Relaxed structures: PdSe2

Films of PdSe2 with (001) faces were cut to different thicknesses. Each has the bulk's composition, and bare surfaces. The in-plane lattice was held at the bulk's, and all atoms relaxed.

The (001) surface of PdSe2 (Pa-3), 6.2 Å film, relaxed in PBE (GPAW):
12
Lattice="6.2691 0 0 0 6.2678 0 0 0 17.5443" pbc="T T F"
Se 3.911 0.775 6.351
Se 0.777 2.359 6.351
Pd 6.257 0.018 7.007
Pd 3.122 3.116 7.007
Se 5.505 3.878 7.517
Se 2.37 5.524 7.517
Se 5.505 0.744 10.027
Se 2.37 2.39 10.027
Pd 6.257 3.152 10.537
Pd 3.122 6.25 10.537
Se 3.911 3.909 11.193
Se 0.777 5.493 11.193

The (001) surface of PdSe2 (Pa-3), 9.4 Å film, relaxed in PBE (GPAW):
18
Lattice="6.2691 0 0 0 6.2678 0 0 0 20.6658" pbc="T T F"
Se 4.009 0.753 6.393
Se 0.875 2.381 6.393
Pd 0.094 0.042 7.139
Pd 3.229 3.092 7.139
Se 5.658 3.834 7.654
Se 2.523 5.568 7.654
Se 5.559 0.715 9.681
Se 2.424 2.419 9.681
Pd 3.135 0 10.333
Pd 0 3.134 10.333
Se 3.845 3.848 10.985
Se 0.71 5.553 10.985
Se 3.746 0.7 13.012
Se 0.612 2.434 13.012
Pd 3.041 3.176 13.527
Pd 6.175 6.226 13.527
Se 5.395 3.887 14.273
Se 2.26 5.515 14.273

The (001) surface of PdSe2 (Pa-3), 12.5 Å film, relaxed in PBE (GPAW):
24
Lattice="6.2691 0 0 0 6.2678 0 0 0 23.7873" pbc="T T F"
Se 3.963 0.759 6.355
Se 0.829 2.375 6.355
Pd 0.048 0.045 7.11
Pd 3.183 3.089 7.11
Se 5.605 3.841 7.609
Se 2.47 5.561 7.609
Se 5.493 0.697 9.637
Se 2.358 2.437 9.637
Pd 3.063 0 10.285
Pd 6.197 3.134 10.285
Se 3.77 3.839 10.99
Se 0.636 5.562 10.99
Se 3.77 0.706 12.797
Se 0.636 2.428 12.797
Pd 6.197 0 13.503
Pd 3.063 3.134 13.503
Se 5.493 3.831 14.151
Se 2.358 5.571 14.151
Se 5.605 0.707 16.178
Se 2.47 2.427 16.178
Pd 0.048 3.179 16.677
Pd 3.183 6.222 16.677
Se 3.963 3.893 17.432
Se 0.829 5.509 17.432
